Relaxed structures: C18H12N4

In C18H12N4, every N atom was replaced by P, As or Sb. Each began in the structure of C18H12N4, and the atoms and the lattice relaxed within its symmetry.

C18H12P4 (P-1), relaxed in rVV10:
{"group": "P-1", "cell": {"a": 5.215, "b": 8.447, "c": 10.023, "alpha": 83.11, "beta": 86.99, "gamma": 74.71}, "sites": [["C", "2i", 0.0662, 0.3072, 0.6749], ["C", "2i", 0.2343, 0.3629, 0.8907], ["C", "2i", 0.2594, 0.2691, 0.7802], ["C", "2i", 0.2722, 0.6908, 0.5574], ["C", "2i", 0.3276, 0.9092, 0.1249], ["C", "2i", 0.3579, 0.8162, 0.0161], ["C", "2i", 0.3799, 0.5593, 0.4826], ["C", "2i", 0.4215, 0.3199, 0.9915], ["C", "2i", 0.4838, 0.1322, 0.7747], ["H", "2i", 0.0653, 0.4706, 0.8958], ["H", "2i", 0.1108, 0.225, 0.5954], ["H", "2i", 0.1579, 0.0158, 0.1308], ["H", "2i", 0.2126, 0.8491, 0.9367], ["H", "2i", 0.398, 0.3919, 0.0767], ["H", "2i", 0.4917, 0.9411, 0.3099], ["P", "2i", 0.1242, 0.8428, 0.6336], ["P", "2i", 0.2171, 0.535, 0.3309]]}

C18H12As4 (P-1), relaxed in rVV10 (doubtful: the cells may differ in a second way, such as a distortion that only some of them made, so their differences needn't come from the stated change):
{"group": "P-1", "cell": {"a": 7.479, "b": 7.821, "c": 8.909, "alpha": 64.73, "beta": 77.94, "gamma": 71.73}, "sites": [["As", "2i", 0.1031, 0.4643, 0.3793], ["As", "2i", 0.2656, 0.8372, 0.6678], ["C", "2i", 0.067, 0.0409, 0.5148], ["C", "2i", 0.0699, 0.2258, 0.4519], ["C", "2i", 0.1483, 0.1793, 0.0234], ["C", "2i", 0.2231, 0.9827, 0.1208], ["C", "2i", 0.2326, 0.3217, 0.0125], ["C", "2i", 0.378, 0.9932, 0.7009], ["C", "2i", 0.3796, 0.928, 0.2081], ["C", "2i", 0.3879, 0.2678, 0.1006], ["C", "2i", 0.4645, 0.0696, 0.2017], ["H", "2i", 0.0267, 0.2227, 0.9541], ["H", "2i", 0.1595, 0.8712, 0.1285], ["H", "2i", 0.1768, 0.4747, 0.934], ["H", "2i", 0.3273, 0.1517, 0.636], ["H", "2i", 0.4385, 0.7742, 0.2833], ["H", "2i", 0.4527, 0.3791, 0.0919]]}
